Monoclinic MnCdSb2S2 from first principles

MnCdSb2S2 was derived from CoCdSb2S2 (Pm; itself made from CoSbS by substitution) by replacing Co by Mn.

Method
The geometry is from LDA (VASP, 500 eV cutoff) under symmetry constraints. Single-point runs followed with SCAN (VASP). Values from the machine-learned potential SevenNet-l3i5 follow a separate relaxation.

Computing times, on virtual CPUs of a shared server
Method | k-points | One run
LDA (VASP) | 7×10×6 | 2.8 min on 6 CPUs
SCAN (VASP) | 7×10×6 | 5.7 min on 12 CPUs
SevenNet-l3i5 | n/a | under 1 s on 1 CPU
One run is the wall time to compute the 6-atom cell from scratch, at fixed geometry with those k-points, plus any analysis of its bands, orbitals and charges, which differs between methods.

The formation energy's elemental references include antiferromagnetic fcc Mn and the S8 molecule. Bulk MnCdSb2S2 was computed with parallel spins. At its relaxed geometry under LDA, one antiparallel start ends about 50 meV per magnetic atom higher, and no other order was tried.

Properties
Property | Method and value
Formation energy (eV/atom) | LDA gives −0.249, SevenNet-l3i5 gives −0.267
Spin moment per atom (μB) | LDA gives 0.33, SCAN gives 0.47
Volume per atom (Å³) | LDA gives 20.26, SevenNet-l3i5 gives 22.18
Bulk modulus (GPa) | SevenNet-l3i5 gives 31

It has no band gap in LDA, and the states at the Fermi level are mainly Mn d.

Stability
At 0 K, SevenNet-l3i5 finds it unstable, with imaginary vibration in a supercell of 48 atoms (down to 29i cm⁻¹).

Structure
The crystal is monoclinic (Pm). Its primitive cell in JSON:
{"lattice_angstrom": [[5.3524, 0.0, 0.0049], [0.0, 3.6091, 0.0], [-0.1441, 0.0, 6.2921]], "species": ["S", "S", "Mn", "Cd", "Sb", "Sb"], "fractional": [[0.547, 0.5, 0.1034], [0.4042, 0.0, 0.6538], [0.2945, 0.0, 0.9999], [0.7013, 0.5, 0.505], [0.0851, 0.0, 0.3513], [0.9679, 0.5, 0.902]]}